Crystal record: Ti2Ru3PtAl2 (I-4m2)

This crystal was derived from Ti2Ru3RhAl2 (I-4m2; itself made from RuAl by substitution) by replacing Rh by Pt.

Structure relaxed by r2SCAN in a DFT program. Relaxed separately: PBEsol, the machine-learned potential PET-MAD-S 1.6 and the hybrid HSE06.

Computing times, on virtual CPUs of a shared AMD EPYC server
Method | k-points | One run
r2SCAN | 9×9×9 | 97 s on 1 CPU
PBEsol | 9×9×9 | 68 s on 1 CPU
r2SCAN+SOC | 9×9×9 | 1.9 min on 2 CPUs
HSE06 | 7×7×7 | 95 s on 6 CPUs
PET-MAD-S 1.6 | n/a | under 1 s on 1 CPU
PBEsol+DMFT (w2dynamics) | 10×10×10 | not given
One run is the wall time to compute the 8-atom cell from scratch, at fixed geometry with those k-points, plus any analysis of its bands, orbitals and charges, which differs between methods. DMFT's k-points and times are for primitive cells, which can have fewer atoms, and one run covers its bands and all the iterations of its loop.

HSE06 tends to make a metal's bands too wide and its moments too large, so a GGA is often nearer to measurement. The density of states is a broadened average over interpolated bands, and can be 20% or more from the value at the Fermi level itself.

The crystal is tetragonal (I-4m2). Its primitive cell in POSCAR format:
Ti2Ru3PtAl2
1.0
0 -4.277 0
-4.277 0 0
2.1385 -2.1385 -6.1186
Al Ti Ru Pt
2 2 3 1
Direct
0.1204 0.8796 0.7591
0.8796 0.1204 0.2409
0.6218 0.3782 0.7564
0.3782 0.6218 0.2436
0.9998 0.5002 0.0004
0.75 0.75 0.5
0.5002 0.9998 0.9996
0.25 0.25 0.5

Property | r2SCAN | PBEsol | PET-MAD-S 1.6 | HSE06
Formation energy (eV/atom) | −0.984 | −0.883 | −0.967 | −1.145
Volume per atom (Å³) | 13.99 | 13.81 | 14.04 | 13.83
Bulk modulus (GPa) | n/a | 229 | 195 | n/a
Density of states at E_F (states/eV per atom) | 0.06 | 0.08 | n/a | n/a
Shear modulus (GPa) | n/a | 124 | 111 | n/a
Debye temperature from elasticity (K) | n/a | 493 | 467 | n/a
Highest phonon at Γ (cm⁻¹) | n/a | 409 | 387 | n/a

It has no band gap in r2SCAN, and the states at the Fermi level are mainly Ru d and Ti d. Dynamical mean-field theory (PBEsol+DMFT in w2dynamics; U = 4.7 eV and J = 0.62 eV on Ru d; U = 3.7 eV and J = 0.57 eV on Ti d) describes the paramagnet at 600 K. Such results depend on U and J. The paramagnet is a semimetal, or has a gap too narrow to survive at this temperature. It has no large unscreened d moment.

At 0 K, PBEsol finds no imaginary vibration in a supercell of 216 atoms.